Relaxed structures: Ta9VGe6

One point defect at a time was put into Ta9VGe6: Ta-on-Ge antisite (site 1 of 4); Ta vacancy (next to 5 Ge, 8 Ta and 2 V); Ta vacancy (next to 6 Ge, 7 Ta and 1 V). The perfect cell has 32 atoms. Its lattice was held, and the atoms relaxed.

Ta9VGe6 (Amm2), relaxed in r2SCAN:
{"group": "Amm2", "cell": {"a": 5.26, "b": 13.135, "c": 7.661}, "sites": [["Ge", "2a", 0, 0, 0.6001], ["Ge", "2b", 0.5, 0, 0.3874], ["Ge", "4d", 0, 0.2013, 0.2014], ["Ge", "4e", 0.5, 0.1847, 0.8089], ["Ta", "2a", 0, 0, 0.2221], ["Ta", "4d", 0, 0.1103, 0.8902], ["Ta", "4e", 0.5, 0.1331, 0.1353], ["Ta", "8f", 0.2526, 0.1677, 0.4991], ["V", "2b", 0.5, 0, 0.7227]]}

Ta9VGe6 (Amm2), relaxed in PBEsol:
{"group": "Amm2", "cell": {"a": 5.24, "b": 13.053, "c": 7.621}, "sites": [["Ge", "2a", 0, 0, 0.4003], ["Ge", "2b", 0.5, 0, 0.6099], ["Ge", "4d", 0, 0.2011, 0.7988], ["Ge", "4e", 0.5, 0.1854, 0.1921], ["Ta", "2a", 0, 0, 0.7767], ["Ta", "4d", 0, 0.1106, 0.1104], ["Ta", "4e", 0.5, 0.1315, 0.8658], ["Ta", "8f", 0.2524, 0.1679, 0.5011], ["V", "2b", 0.5, 0, 0.2747]]}

A neutral Ta-on-Ge antisite (site 1 of 4) in Ta9VGe6 (Amm2), 32-atom cell, relaxed in r2SCAN:
32
Lattice="0 0 -7.6613 -5.2603 6.5673 -3.8307 5.2603 6.5673 -3.8307" pbc="T T T"
Ta -1.335 10.976 -11.44
Ta 1.335 10.976 -11.44
Ta -2.588 4.866 -10.479
Ta 2.588 4.866 -10.479
Ta -2.729 8.289 -10.485
Ta 2.729 8.289 -10.485
Ge 0 9.154 -10.024
Ta 0 6.53 -9.718
Ge -2.618 6.561 -8.512
Ge 2.618 6.561 -8.512
Ta 0 11.681 -8.513
Ta 0 1.44 -8.449
Ta -1.329 8.749 -7.756
Ta 1.329 8.749 -7.756
Ta -1.322 4.354 -7.672
Ta 1.322 4.354 -7.672
Ge 0 6.559 -6.906
Ge 0 2.667 -6.083
Ta 0 10.393 -6.062
Ta 0 0.039 -5.955
V -2.69 6.59 -5.919
V 2.69 6.59 -5.919
Ge -2.604 4.13 -5.295
Ge 2.604 4.13 -5.295
Ge -2.463 9.066 -5.333
Ge 2.463 9.066 -5.333
Ta 0 5.09 -4.702
Ta 0 7.969 -4.706
Ta -1.332 2.203 -3.817
Ta 1.332 2.203 -3.817
Ge 0 0.027 -3.023
Ge 0 3.905 -2.283

A neutral Ta-on-Ge antisite (site 1 of 4) in Ta9VGe6 (Amm2), 32-atom cell, relaxed in PBEsol:
32
Lattice="0 0 -7.6213 -5.2402 6.5266 -3.8106 5.2402 6.5266 -3.8106" pbc="T T T"
Ta -1.33 10.902 -11.389
Ta 1.33 10.902 -11.389
Ta -2.568 4.855 -10.431
Ta 2.568 4.855 -10.431
Ta -2.708 8.219 -10.436
Ta 2.708 8.219 -10.436
Ge 0 9.104 -9.967
Ta 0 6.497 -9.656
Ta 0 11.598 -8.476
Ta 0 1.433 -8.415
Ge -2.609 6.522 -8.448
Ge 2.609 6.522 -8.448
Ta -1.324 8.703 -7.712
Ta 1.324 8.703 -7.712
Ta -1.316 4.325 -7.632
Ta 1.316 4.325 -7.632
Ge 0 6.522 -6.873
Ge 0 2.641 -6.056
Ta 0 10.33 -6.032
Ta 0 0.03 -5.918
V -2.695 6.549 -5.866
V 2.695 6.549 -5.866
Ge -2.595 4.1 -5.275
Ge 2.595 4.1 -5.275
Ge -2.467 9.013 -5.309
Ge 2.467 9.013 -5.309
Ta 0 5.052 -4.687
Ta 0 7.92 -4.676
Ta -1.325 2.193 -3.799
Ta 1.325 2.193 -3.799
Ge 0 0.024 -3.017
Ge 0 3.887 -2.274

A neutral Ta vacancy (next to 5 Ge, 8 Ta and 2 V) in Ta9VGe6 (Amm2), 32-atom cell, relaxed in r2SCAN:
31
Lattice="0 0 -7.6613 -5.2603 6.5673 -3.8307 5.2603 6.5673 -3.8307" pbc="T T T"
Ta 0 13.077 -13.671
Ta 0 8.154 -12.284
Ta -1.326 10.916 -11.523
Ta 1.326 10.916 -11.523
Ta -2.508 8.23 -10.501
Ta 2.508 8.23 -10.501
Ge 0 9.273 -9.882
Ta 0 6.651 -9.449
Ge -2.647 6.562 -8.496
Ge 2.647 6.562 -8.496
Ta 0 11.727 -8.516
Ta -1.312 4.367 -7.714
Ta 1.312 4.367 -7.714
Ta -1.314 8.695 -7.635
Ta 1.314 8.695 -7.635
Ge 0 6.426 -6.576
Ge 0 2.591 -6.175
Ge 0 10.444 -6.133
V -2.822 6.552 -5.902
V 2.822 6.552 -5.902
Ge -2.634 4.105 -5.315
Ge 2.634 4.105 -5.315
Ge -2.661 9.019 -5.316
Ge 2.661 9.019 -5.316
Ta -1.325 2.222 -3.856
Ta 1.325 2.222 -3.856
Ge 0 0 -3.139
Ta -2.74 4.86 -2.834
Ta 2.74 4.86 -2.834
Ge 0 4.131 -2.532
Ta 0 1.511 -0.964

A neutral Ta vacancy (next to 5 Ge, 8 Ta and 2 V) in Ta9VGe6 (Amm2), 32-atom cell, relaxed in PBEsol:
31
Lattice="0 0 -7.6213 -5.2402 6.5266 -3.8106 5.2402 6.5266 -3.8106" pbc="T T T"
Ta 0 13.004 -13.583
Ta 0 8.09 -12.212
Ta -1.321 10.846 -11.462
Ta 1.321 10.846 -11.462
Ge 0 13.05 -10.728
Ta -2.502 8.168 -10.451
Ta 2.502 8.168 -10.451
Ta -2.729 4.844 -10.447
Ta 2.729 4.844 -10.447
Ge 0 9.219 -9.831
Ta 0 6.617 -9.401
Ta 0 11.646 -8.466
Ge -2.641 6.52 -8.441
Ge 2.641 6.52 -8.441
Ta -1.306 4.336 -7.688
Ta 1.306 4.336 -7.688
Ta -1.308 8.643 -7.596
Ta 1.308 8.643 -7.596
Ge 0 6.381 -6.55
Ge 0 2.589 -6.134
Ge 0 10.38 -6.099
V -2.796 6.513 -5.867
V 2.796 6.513 -5.867
Ge -2.609 4.072 -5.295
Ge 2.609 4.072 -5.295
Ge -2.647 8.963 -5.293
Ge 2.647 8.963 -5.293
Ta -1.318 2.205 -3.832
Ta 1.318 2.205 -3.832
Ge 0 4.111 -2.53
Ta 0 1.511 -0.951

A neutral Ta vacancy (next to 6 Ge, 7 Ta and 1 V) in Ta9VGe6 (Amm2), 32-atom cell, relaxed in r2SCAN:
31
Lattice="0 0 -7.6613 -5.2603 6.5673 -3.8307 5.2603 6.5673 -3.8307" pbc="T T T"
Ge 0.029 10.49 -13.767
Ta -1.318 10.938 -11.487
Ta 1.321 10.978 -11.427
Ta -2.643 8.198 -10.564
Ta 2.745 4.899 -10.508
Ta 2.631 8.288 -10.48
Ta -2.56 4.905 -10.427
Ge -0.035 9.157 -9.977
Ta -0.187 6.499 -9.813
Ta 5.214 6.564 -9.692
Ta -0.291 1.456 -8.471
Ge 2.594 6.566 -8.494
Ta 0.155 11.738 -8.482
Ge -2.751 6.652 -8.406
Ta -1.319 4.347 -7.718
Ta 1.325 4.306 -7.677
Ta -1.435 8.774 -7.664
Ta 1.315 8.796 -7.712
Ge 0.044 6.563 -6.984
Ge 0.046 2.623 -6.044
V 2.588 6.547 -5.896
V -2.323 6.61 -5.783
Ge -2.732 9.054 -5.401
Ge -2.549 4.123 -5.283
Ge 2.633 4.052 -5.307
Ge 2.528 9.047 -5.337
Ta 0.069 5.125 -4.72
Ta -0.072 7.994 -4.743
Ta -1.254 2.18 -3.816
Ge 0.036 0.068 -3.041
Ge 0.125 3.844 -2.37

A neutral Ta vacancy (next to 6 Ge, 7 Ta and 1 V) in Ta9VGe6 (Amm2), 32-atom cell, relaxed in PBEsol:
31
Lattice="0 0 -7.6213 -5.2402 6.5266 -3.8106 5.2402 6.5266 -3.8106" pbc="T T T"
Ge 0.033 10.43 -13.703
Ta -1.312 10.869 -11.433
Ta 1.316 10.903 -11.371
Ta 2.75 4.906 -10.474
Ta -2.647 8.116 -10.528
Ta -2.529 4.89 -10.38
Ta 2.614 8.215 -10.432
Ge -0.041 9.1 -9.924
Ta -0.173 6.456 -9.738
Ta 5.194 6.524 -9.627
Ta 0.158 11.653 -8.452
Ta -0.286 1.45 -8.421
Ge 2.587 6.527 -8.425
Ge -2.743 6.614 -8.352
Ta -1.313 4.314 -7.681
Ta 1.307 8.745 -7.675
Ta 1.318 4.285 -7.636
Ta -1.426 8.725 -7.625
Ge 0.034 6.526 -6.939
Ge 0.057 2.611 -6.002
V 2.577 6.499 -5.841
V -2.344 6.561 -5.753
Ge -2.733 9.007 -5.385
Ge 2.614 4.008 -5.288
Ge -2.534 4.086 -5.261
Ge 2.514 8.991 -5.313
Ta 0.071 5.101 -4.692
Ta -0.091 7.963 -4.719
Ta -1.249 2.167 -3.791
Ge 0.055 0.074 -3.027
Ge 0.142 3.817 -2.362
